V7Co6B2C6 (P6/m)

The starting structure is that of Ta7Ru6B8 (P6/m), with Ru replaced by Co, Ta replaced by V, and the B on one of its sites replaced by C.

VASP relaxed the atoms and the lattice in PBE, with PBE PAW potentials (B, C, V_pv, Co), a 520 eV cutoff, Gaussian smearing of 0.1 eV and 4×4×9 k-points along the computed cell's own vectors. The spins are collinear and spin–orbit coupling is left out, so no moment has an orbital part. An atom's moment is the part within a sphere round it, so the atoms' moments needn't add up to the cell's. In a test, such moments on V to Ni lay typically 0.2 to 0.4 μB from measured ordered moments.

Computing times, on virtual CPUs of a shared Intel Xeon server
Method | k-points | Work | Runs | Total CPU time
PBE (VASP) | 4×4×9 | 1 cell of 21 atoms, relaxed | 2 | 39 min
A total includes any relaxation, mostly from another method's geometry, and further runs for band edges, spin states, other properties or references, whose cells and meshes can differ.

A machine-learned potential finds that the relaxed structure, once disturbed, distorts and gains about 140 meV per atom or more. The PBE formation energy is against the pure elements, each relaxed by the same method, and has no fitted corrections. In a test on known compounds, such values lay typically 0.05 eV per atom from measured enthalpies, and over 0.18 in one case of ten. It doesn't show whether the crystal is stable against other compounds.

The crystal is hexagonal (P6/m). Its 21-atom cell in POSCAR format:
V7Co6B2C6
1.0
9.1249 0 0
-4.5624 7.9024 0
0 0 2.8312
B C V Co
2 6 7 6
Direct
0.3333 0.6667 0
0.6667 0.3333 0
0.9195 0.697 0.5
0.303 0.2225 0.5
0.7775 0.0805 0.5
0.0805 0.303 0.5
0.697 0.7775 0.5
0.2225 0.9195 0.5
0 0 0
0.6503 0.9056 0
0.0944 0.7447 0
0.2553 0.3497 0
0.3497 0.0944 0
0.9056 0.2553 0
0.7447 0.6503 0
0.8484 0.462 0.5
0.538 0.3864 0.5
0.6136 0.1516 0.5
0.1516 0.538 0.5
0.462 0.6136 0.5
0.3864 0.8484 0.5

Spin moments in μB, in the same order of atoms:
PBE: −0.02 −0.02 −0.02 −0.02 −0.02 −0.02 −0.02 −0.02 2.07 0.09 0.09 0.09 0.09 0.09 0.09 0.34 0.34 0.34 0.34 0.34 0.34

Property | Method and value
Net spin moment of the 21-atom cell | PBE gives 4.77 μB
Formation energy | PBE gives −0.112 eV/atom
Volume | PBE gives 9.72 Å³ per atom

In PBE the state given has parallel spins, and no gap or one of under 0.1 eV. Its spins started with sizes of 2.5 μB on V and 2.5 μB on Co. The crystal was relaxed from a start with parallel spins. No other order was tried, so the true one is left open. The relaxation kept the symmetry of the atoms and their starting spins. Any distortions of under 0.02 Å were then averaged out.